Computed properties of Ti2CuIn (I4/mmm)

Ti2CuIn was built from Ti2CuAl (I4/mmm; itself made from TiAl by substitution) by replacing Al by In.

Method
PBEsol: plane-wave DFT, gave the structure
MACE-MPA-0: machine-learned potential, relaxed for itself

Computing times, on virtual CPUs of a shared Intel Xeon (Granite Rapids) server
Method | k-points | One run
PBEsol | 13×13×13 | 83 s on 1 CPU
r2SCAN | 13×13×13 | 74 s on 1 CPU
MACE-MPA-0 | n/a | under 1 s on 1 CPU
One run is the wall time to compute the 4-atom cell from scratch, at fixed geometry with those k-points, plus any analysis of its bands, orbitals and charges, which differs between methods.

PBEsol: This metal's shear constants change too much with the k-mesh or smearing to give. The plasma energy is the unscreened one, from the bands' slopes on the Fermi surface, which was sampled on a fine grid of its own, and not on the k-mesh. It is not the plasmon's energy, which is shifted by transitions between bands. Among metals that have been measured, Drude fits to optical data mostly come within 10% of such values for simple and noble metals. They are up to about 40% lower for transition metals and their compounds, and lower still for strongly correlated ones. The mean over directions is a root mean square. The product ρλ of resistivity and mean free path follows from the Fermi surface alone, which was sampled on a fine grid of its own, and not on the k-mesh. It assumes one mean free path λ for all electrons, and gives neither ρ nor λ by itself. The smaller it is, the less resistivity a thin film's or wire's surfaces add. As a guide to real films it is rough: among metals that have been measured, fits to resistivity against thickness match it for some, and are larger for most, at times tenfold. The mean over directions is a harmonic one, and can be far from the value in any one direction: here the values in the basal plane and along c differ by a factor of up to 2.1.

Structure
data_Ti2CuIn
_symmetry_space_group_name_H-M 'I4/mmm'
_symmetry_Int_Tables_number 139
_cell_length_a 3.946
_cell_length_b 3.946
_cell_length_c 8.24
_cell_angle_alpha 90
_cell_angle_beta 90
_cell_angle_gamma 90
loop_
_atom_site_label
_atom_site_fract_x
_atom_site_fract_y
_atom_site_fract_z
In1 0 0 0
Ti1 0 0.5 0.25
Cu1 0 0 0.5

Properties
Property | Method and value
Formation energy (eV/atom) | PBEsol gives −0.130, MACE-MPA-0 gives −0.094
Volume per atom (Å³) | PBEsol gives 16.04, MACE-MPA-0 gives 16.98
Drude plasma energy (mean over directions), in eV | PBEsol gives 5.26
Resistivity times mean free path, ρλ (mean over directions), in 10⁻¹⁶ Ω m² | PBEsol gives 6.75

It has no band gap in PBEsol, and the states at the Fermi level are mainly Ti d.

Stability
At 0 K, MACE-MPA-0 finds no imaginary vibration in a supercell of 32 atoms.